Relaxed structures: RuTe2

A uniaxial stress strained RuTe2 along [100]. Positive strain is tensile. The atoms and the rest of the lattice relaxed, so that the only stress is the imposed one.

RuTe2 (Pnnm), relaxed in PBE (Quantum ESPRESSO):
{"group": "Pnnm", "cell": {"a": 5.365, "b": 6.488, "c": 4.08}, "sites": [["Ru", "2a", 0, 0, 0], ["Te", "4g", 0.2212, 0.3665, 0]]}

RuTe2 (Pnnm), +1.2% uniaxial strain along [100], relaxed in PBE (Quantum ESPRESSO):
{"group": "Pnnm", "cell": {"a": 5.429, "b": 6.475, "c": 4.061}, "sites": [["Ru", "2a", 0, 0, 0], ["Te", "4g", 0.2208, 0.367, 0]]}

RuTe2 (Pnnm), +2.4% uniaxial strain along [100], relaxed in PBE (Quantum ESPRESSO):
{"group": "Pnnm", "cell": {"a": 5.494, "b": 6.463, "c": 4.043}, "sites": [["Ru", "2a", 0, 0, 0], ["Te", "4g", 0.2204, 0.3674, 0]]}

RuTe2 (Pnnm), +3.6% uniaxial strain along [100], relaxed in PBE (Quantum ESPRESSO):
{"group": "Pnnm", "cell": {"a": 5.558, "b": 6.452, "c": 4.025}, "sites": [["Ru", "2a", 0, 0, 0], ["Te", "4g", 0.22, 0.3678, 0]]}

RuTe2 (Pnnm), +3.6% uniaxial strain along [100], other dimensions held, relaxed in PBE (Quantum ESPRESSO):
{"group": "Pnnm", "cell": {"a": 5.558, "b": 6.488, "c": 4.08}, "sites": [["Ru", "2a", 0, 0, 0], ["Te", "4g", 0.2215, 0.3677, 0]]}
